CsRb3Zn2Sn2 (Pm)

The starting structure is a calculated one from the Open Quantum Materials Database.

We optimised the atoms and lattice with plane-wave PBEsol in VASP, keeping the symmetry. We then ran the hybrid HSE06 (VASP) on the result. For comparison we relaxed it with the machine-learned potential PET-OMAD-S and r2SCAN (VASP).

Computing times, on virtual CPUs of a shared Intel Xeon server
Method | k-points | One run
PBEsol (VASP) | 6×6×6 | 3 min on 8 CPUs
r2SCAN (VASP) | 6×6×6 | 4.9 min on 16 CPUs
HSE12s (VASP) | 3×3×3 | 5.8 min on 16 CPUs
HSE06 (VASP) | 3×3×3 | 6.8 min on 16 CPUs
PET-OMAD-S | n/a | under 1 s on 1 CPU
One run is the wall time to compute the 8-atom cell from scratch, at fixed geometry with those k-points, plus any analysis of its bands, orbitals and charges, which differs between methods.

The crystal is monoclinic (Pm). Its primitive cell in POSCAR format:
CsRb3Zn2Sn2
1.0
6.8711 0 -0.0346
0 6.6767 0
-2.274 0 6.8146
Zn Rb Sn Cs
2 3 2 1
Direct
0.4845 0.2498 0.827
0.4845 0.7502 0.827
0.6733 0 0.3285
0.9664 0.5 0.6541
0.3077 0.5 0.326
0.2597 0 0.5746
0.7207 0.5 0.0712
0.0116 0 0.9983

Band gap (eV): PBEsol gives 0.50, HSE06 gives 0.89, r2SCAN gives 0.70
Formation energy (eV/atom): PBEsol gives −0.154, PET-OMAD-S gives −0.149, r2SCAN gives −0.240
Volume per atom (Å³): PBEsol gives 39.01, PET-OMAD-S gives 39.24, r2SCAN gives 40.78
Bulk modulus (GPa): PET-OMAD-S gives 13
Harmonic-mean electron mass (m_e): PBEsol gives 0.695

In PBEsol the gap is nearly direct. Local-orbital LDA in the program SIESTA disagrees on the volume per atom, giving 35.57 Å³.

At 0 K, PET-OMAD-S finds no imaginary vibration in a supercell of 64 atoms.